Crystal record: Sr3TiFe2O9 (P4/mmm)

The starting structure is a calculated one, made by putting other elements into a structure from the Materials Project or the Crystallography Open Database and relaxing it with the learned potential PET-OMat.

We optimised the atoms and lattice with plane-wave r2SCAN in VASP, keeping the symmetry. For comparison we relaxed it with PBEsol (VASP).

Computing times, on virtual CPUs of a shared Intel Xeon server
Method | k-points | One run
r2SCAN (VASP) | 9×9×3 | not given
PBEsol (VASP) | 9×9×3 | not given
TASK (VASP) | 9×9×3 | not given
rSCAN (VASP) | 9×9×3 | not given
HSE06 (VASP) | 5×5×2 | not given
PBEsol+DMFT (w2dynamics) | 10×10×4 | 11 min on 8 CPUs
One run is the wall time to compute the 15-atom cell from scratch, at fixed geometry with those k-points, plus any analysis of its bands, orbitals and charges, which differs between methods. DMFT's k-points and times are for primitive cells, which can have fewer atoms, and one run covers its bands and all the iterations of its loop.

r2SCAN tends to overstate a metal's moments. Optical values are for the mean permittivity over polarisations, from direct transitions, broadened by 0.1 eV or more, and lack excitons, local fields and phonons. They have a k-mesh of their own (12×12×4), which can leave them a few per cent off. Free electrons have Gaussian fillings of 0.2 eV here, and an assumed damping of 0.1 eV. In tests on known metals, the reflectance of orange or red light was typically 5 points off, but up to 30 in coloured ones such as copper and gold. Where d or f shells are partly filled, semilocal DFT can put their empty levels several eV too low, or make an insulator a metal, and the spectrum is then far off. Bulk Sr3TiFe2O9 was computed with parallel spins. At its relaxed geometry under PBEsol, one antiparallel start ends about 60 meV per magnetic atom higher, and no other order was tried. That test may not hold for r2SCAN, which finds much larger moments. The k-mesh alone can make changes of about 3% in the density of states, so its trend here is hardly resolved.

The crystal is tetragonal (P4/mmm). Its primitive cell in extended XYZ format, in Å:
15
Lattice="2.7332 0 2.7332 2.7332 0 -2.7332 0 11.5799 0" pbc="T T T"
O 2.733 0 0
O 1.367 5.79 -1.367
O 1.367 5.79 1.367
O 2.733 3.823 0
O 2.733 7.757 0
O 1.367 1.908 -1.367
O 1.367 9.672 -1.367
O 1.367 1.908 1.367
O 1.367 9.672 1.367
Ti 2.733 5.79 0
Fe 2.733 1.912 0
Fe 2.733 9.668 0
Sr 0 0 0
Sr 0 3.807 0
Sr 0 7.773 0

Method | Formation energy (eV/atom) | Spin moment per atom (μB) | Volume per atom (Å³) | Reflectance at 589 nm (%)
r2SCAN | −2.690 | 0.53 | 11.53 | 34.1
PBEsol | −2.495 | 0.44 | 11.20 | 36.2

It has no band gap in r2SCAN. In GPAW, PBEsol gives a reflectance at 589 nm of 31.1% (while in VASP it gives 36.2%). Dynamical mean-field theory (PBEsol+DMFT in w2dynamics; U = 7.2 eV and J = 0.82 eV on Fe d; a static U of 8 eV on O p) describes the paramagnet at 600 K. Such results depend on U and J, and some true Mott insulators stay metals. The paramagnet is a bad metal, in which d electrons of Fe scatter too strongly to form quasiparticles, so it has no mass enhancement. It has unscreened d moments of up to 3.7 μB.

At 0 K, the machine-learned potential PET-OMat-S finds it unstable, with imaginary vibration in a supercell of 60 atoms (down to 44i cm⁻¹).